Relaxed structures: NaOH

A uniaxial stress strained NaOH along [100]. Positive strain is tensile. The atoms and the rest of the lattice relaxed, so that the only stress is the imposed one.

NaOH (Cmcm), unstable to distortion according to a learned potential, relaxed in PBE:
{"group": "Cmcm", "cell": {"a": 3.436, "b": 11.605, "c": 3.422}, "sites": [["H", "4c", 0, 0.4481, 0.25], ["Na", "4c", 0, 0.1633, 0.25], ["O", "4c", 0, 0.3645, 0.25]]}

NaOH (Cmcm), -0.5% uniaxial strain along [100], relaxed in PBE:
{"group": "P2_1/m", "cell": {"a": 3.419, "b": 3.426, "c": 6.056, "beta": 106.39}, "sites": [["H", "2e", 0.0519, 0.75, 0.604], ["Na", "2e", 0.3365, 0.75, 0.1732], ["O", "2e", 0.1356, 0.75, 0.771]]}

NaOH (Cmcm), -1% uniaxial strain along [100], relaxed in PBE:
{"group": "P2_1/m", "cell": {"a": 3.402, "b": 3.43, "c": 6.062, "beta": 106.29}, "sites": [["H", "2e", 0.052, 0.75, 0.6044], ["Na", "2e", 0.3364, 0.75, 0.1731], ["O", "2e", 0.1358, 0.75, 0.7712]]}

NaOH (Cmcm), -1.5% uniaxial strain along [100], relaxed in PBE:
{"group": "P2_1/m", "cell": {"a": 3.385, "b": 3.434, "c": 6.068, "beta": 106.18}, "sites": [["H", "2e", 0.0522, 0.75, 0.6048], ["Na", "2e", 0.3364, 0.75, 0.173], ["O", "2e", 0.1359, 0.75, 0.7713]]}

NaOH (Cmcm), -1.5% uniaxial strain along [100], other dimensions held, relaxed in PBE:
{"group": "P2_1/m", "cell": {"a": 3.385, "b": 3.422, "c": 6.046, "beta": 106.25}, "sites": [["H", "2e", 0.0513, 0.75, 0.6032], ["Na", "2e", 0.3367, 0.75, 0.1736], ["O", "2e", 0.1354, 0.75, 0.7703]]}
